Crystal record: Ca2ZrRuO6 (P4/mmm)

This crystal was derived from Sr2ZrRuO6 (P4/mmm; itself made from SrRuO3 by substitution) by replacing Sr by Ca.

How was it computed?
PBEsol: plane-wave DFT (VASP), gave the structure
SevenNet-0: machine-learned potential, relaxed for itself

Computing times, on virtual CPUs of a shared server
Method | k-points | One run
PBEsol (VASP) | 8×8×4 | 5.2 min on 2 CPUs
SevenNet-0 | n/a | under 1 s on 1 CPU
One run is the wall time to compute the 10-atom cell from scratch, at fixed geometry with those k-points, plus any analysis of its bands, orbitals and charges, which differs between methods.

A machine-learned potential finds that this structure, once disturbed, distorts and gains at least 160 meV per atom. The last PBEsol run on this cell left a force of 0.17 eV/Å and a stress of 1.1 GPa, so it isn't at rest in the electronic state that this run found. The density of states is a broadened average over interpolated bands, and can be 20% or more from the value at the Fermi level itself. In a related crystal, the spin moment per atom still moved on a denser k-mesh. PBEsol often misses the gap of magnetic compounds like this one. Bulk Ca2ZrRuO6 was computed with parallel spins. At its relaxed geometry under PBEsol, one antiparallel start ends about 20 meV per magnetic atom lower, so the moment, gap and stability given are not the ground state's.

What does the calculation predict?
Property | PBEsol | SevenNet-0
Formation energy (eV/atom) | −2.492 | −2.371
Spin moment per atom (μB) | 0.05 | n/a
Volume per atom (Å³) | 12.69 | 13.37
Density of states at E_F (states/eV per atom) | 0.43 | n/a

It has no band gap in PBEsol, and the states at the Fermi level are mainly Ru d and O p.

What is known of its stability?
At 0 K, SevenNet-0 finds it unstable, with imaginary vibration at the zone centre (down to 190i cm⁻¹).

Where are the atoms?
The crystal is tetragonal (P4/mmm). Its primitive cell in fractional coordinates:
a, b, c = 3.989, 3.989, 7.979 Å; α, β, γ = 90°, 90°, 90°
O 0.5 0 0
O 0 0 0.2574
O 0 0.5 0
O 0.5 0 0.5
O 0 0 0.7426
O 0 0.5 0.5
Ca 0.5 0.5 0.2625
Ca 0.5 0.5 0.7375
Zr 0 0 0
Ru 0 0 0.5